Relaxed structures: YMnCo4

One point defect at a time was put into YMnCo4: Co vacancy; Y vacancy; Mn-on-Y antisite. The perfect cell has 24 atoms. Its lattice was held, and the atoms relaxed.

A neutral Co vacancy in YMnCo4 (F-43m), 24-atom cell, spin-polarized, relaxed in r2SCAN (doubtful: the result may have an error that comes from the set-up or the analysis):
{"group": "R3m", "cell": {"a": 9.816, "c": 12.022}, "sites": [["Co", "9b", 0.0813, 0.1626, 0.7988], ["Co", "9b", 0.1615, 0.0807, 0.4528], ["Co", "9b", 0.1692, 0.3384, 0.9592], ["Co", "18c", 0.0808, 0.4116, 0.7929], ["Mn", "3a", 0, 0, 0.2578], ["Mn", "9b", 0.1742, 0.3485, 0.5774], ["Y", "3a", 0, 0, 0.0097], ["Y", "9b", 0.1779, 0.3559, 0.3289]]}

A neutral Co vacancy in YMnCo4 (F-43m), 24-atom cell, spin-polarized, relaxed in PBEsol (doubtful: the result may have an error that comes from the set-up or the analysis):
{"group": "R3m", "cell": {"a": 9.669, "c": 11.842}, "sites": [["Co", "9b", 0.082, 0.164, 0.7989], ["Co", "9b", 0.1618, 0.0809, 0.4529], ["Co", "9b", 0.1688, 0.3377, 0.9586], ["Co", "18c", 0.0808, 0.4121, 0.7925], ["Mn", "3a", 0, 0, 0.2561], ["Mn", "9b", 0.1746, 0.3491, 0.5789], ["Y", "3a", 0, 0, 0.0088], ["Y", "9b", 0.1762, 0.3523, 0.3293]]}

A neutral Y vacancy in YMnCo4 (F-43m), 24-atom cell, spin-polarized, relaxed in r2SCAN:
{"group": "P-43m", "cell": {"a": 6.941}, "sites": [["Co", "4e", 0.3752, 0.3752, 0.3752], ["Co", "12i", 0.121, 0.121, 0.37], ["Mn", "4e", 0.2267, 0.2267, 0.7733], ["Y", "3c", 0, 0.5, 0.5]]}

A neutral Y vacancy in YMnCo4 (F-43m), 24-atom cell, spin-polarized, relaxed in PBEsol:
{"group": "P-43m", "cell": {"a": 6.837}, "sites": [["Co", "4e", 0.3758, 0.3758, 0.3758], ["Co", "12i", 0.1203, 0.1203, 0.368], ["Mn", "4e", 0.2271, 0.2271, 0.7729], ["Y", "3c", 0, 0.5, 0.5]]}

A neutral Mn-on-Y antisite in YMnCo4 (F-43m), 24-atom cell, spin-polarized, relaxed in r2SCAN:
{"group": "P-43m", "cell": {"a": 6.941}, "sites": [["Co", "4e", 0.3748, 0.3748, 0.3748], ["Co", "12i", 0.1193, 0.1193, 0.3664], ["Mn", "1a", 0, 0, 0], ["Mn", "4e", 0.2398, 0.2398, 0.7602], ["Y", "3c", 0, 0.5, 0.5]]}

A neutral Mn-on-Y antisite in YMnCo4 (F-43m), 24-atom cell, spin-polarized, relaxed in PBEsol:
{"group": "P-43m", "cell": {"a": 6.837}, "sites": [["Co", "4e", 0.3753, 0.3753, 0.3753], ["Co", "12i", 0.1193, 0.1193, 0.3662], ["Mn", "1a", 0, 0, 0], ["Mn", "4e", 0.2383, 0.2383, 0.7617], ["Y", "3c", 0, 0.5, 0.5]]}
